Monoclinic Ag2HgSiSe3Te from first principles

The starting structure is a calculated one from the Open Quantum Materials Database.

How was it computed?
HSE06: hybrid DFT (VASP), gave the structure
r2SCAN: meta-GGA DFT (VASP), relaxed for itself
PET-OMat-S: machine-learned potential, relaxed for itself
PBEsol: plane-wave DFT (VASP), relaxed for itself

Computing times, on virtual CPUs of a shared Intel Xeon server
Method | k-points | One run
HSE06 (VASP) | 3×3×2 | 6.8 min on 6 CPUs
PBEsol (VASP) | 7×7×6 | 4.7 min on 1 CPU
r2SCAN (VASP) | 7×7×6 | 6.1 min on 2 CPUs
HSE12s (VASP) | 3×3×2 | 3.3 min on 8 CPUs
PET-OMat-S | n/a | under 1 s on 1 CPU
One run is the wall time to compute the 8-atom cell from scratch, at fixed geometry with those k-points, plus any analysis of its bands, orbitals and charges, which differs between methods. Semilocal runs correct the energies, forces and stresses of HSE06 (VASP) and HSE12s (VASP) for a coarse k-mesh, and a single run's time leaves them out.

Spin-orbit coupling is left out of the properties listed below, though the crystal holds Hg and Te. The HSE06 k-mesh is coarse, which can put its gap about 0.05 eV off. The density of states is a broadened average over interpolated bands, and can be 20% or more from the value at the Fermi level itself.

What does the calculation predict?
Band gap (eV): HSE06 gives 0.80, r2SCAN gives 0.23, PBEsol gives 0.00
Formation energy (eV/atom): HSE06 gives −0.319, r2SCAN gives −0.264, PET-OMat-S gives −0.217, PBEsol gives −0.183
Volume per atom (Å³): HSE06 gives 27.33, r2SCAN gives 27.14, PET-OMat-S gives 28.08, PBEsol gives 26.38
Bulk modulus (GPa): PET-OMat-S gives 42
Density of states at E_F (states/eV per atom): PBEsol gives 0.06

What is known of its stability?
At 0 K, PET-OMat-S finds no imaginary vibration in a supercell of 64 atoms.

Where are the atoms?
data_Ag2HgSiSe3Te
_symmetry_space_group_name_H-M 'Cm'
_symmetry_Int_Tables_number 8
_cell_length_a 8.5
_cell_length_b 8.372
_cell_length_c 7.42
_cell_angle_alpha 90
_cell_angle_beta 124.08
_cell_angle_gamma 90
loop_
_atom_site_label
_atom_site_fract_x
_atom_site_fract_y
_atom_site_fract_z
Si1 0.0259 0 0.5256
Se1 0.126 0 0.2969
Se2 0.1225 0.2204 0.7455
Ag1 0.4947 0.2671 0.0009
Te1 0.6683 0 0.2633
Hg1 0.5091 0 0.5045